Computed properties of RhPt2Cu8 (C2/m)

The starting structure is a calculated one from the Alexandria database (agm005981554).

Method
Structure relaxed by r2SCAN in our DFT code. Also run on that structure: the hybrid HSE06 (our DFT code). Relaxed separately: PBEsol (our DFT code) and the machine-learned potential MACE-MPA-0.

Computing times, on virtual CPUs of a shared Intel Xeon server
Method | k-points | One run
r2SCAN (our DFT code) | 8×8×5 | 2.7 min on 2 CPUs
r2SCAN (GPAW) | 8×8×5 | not given
PBEsol (our DFT code) | 8×8×5 | 1.9 min on 1 CPU
r2SCAN+rVV10 (our DFT code) | 8×8×5 | 3.4 min on 1 CPU
HSE06 (our DFT code) | 8×8×5 | 1.8 min on 12 CPUs
MACE-MPA-0 | n/a | under 1 s on 1 CPU
One run is the wall time to compute the 11-atom cell from scratch, at fixed geometry with those k-points, plus any analysis of its bands, orbitals and charges, which differs between methods.

HSE06 tends to make a metal's bands too wide and its moments too large, so a GGA is often nearer to measurement. The density of states is a broadened average over interpolated bands, and can be 20% or more from the value at the Fermi level itself.

Structure
data_RhPt2Cu8
_symmetry_space_group_name_H-M 'C2/m'
_symmetry_Int_Tables_number 12
_cell_length_a 13.169
_cell_length_b 3.747
_cell_length_c 5.76
_cell_angle_alpha 90
_cell_angle_beta 104.88
_cell_angle_gamma 90
loop_
_atom_site_label
_atom_site_fract_x
_atom_site_fract_y
_atom_site_fract_z
Cu1 0.0879 0 0.457
Cu2 0.8208 0 0.0912
Cu3 0.6359 0 0.1755
Cu4 0.4585 0 0.2747
Rh1 0 0 0
Pt1 0.2753 0 0.3549

Properties
Property | r2SCAN | HSE06 | PBEsol | MACE-MPA-0
Formation energy (eV/atom) | −0.067 | n/a | −0.042 | −0.058
Volume per atom (Å³) | 12.49 | n/a | 12.32 | 12.96
Bulk modulus (GPa) | n/a | n/a | 198 | 157
Density of states within 0.4 eV of E_F (states/eV per atom) | 0.52 | 0.27 | 0.58 | n/a
Shear modulus (GPa) | n/a | n/a | 61 | 52
Debye temperature from elasticity (K) | n/a | n/a | 324 | 301
Highest phonon at Γ (cm⁻¹) | n/a | n/a | 243 | 213

It has no band gap in r2SCAN, and the states at the Fermi level are mainly Cu d, Rh d and Pt d. It has none in HSE06 either.

Stability
At 0 K, PBEsol finds no imaginary vibration at the zone centre.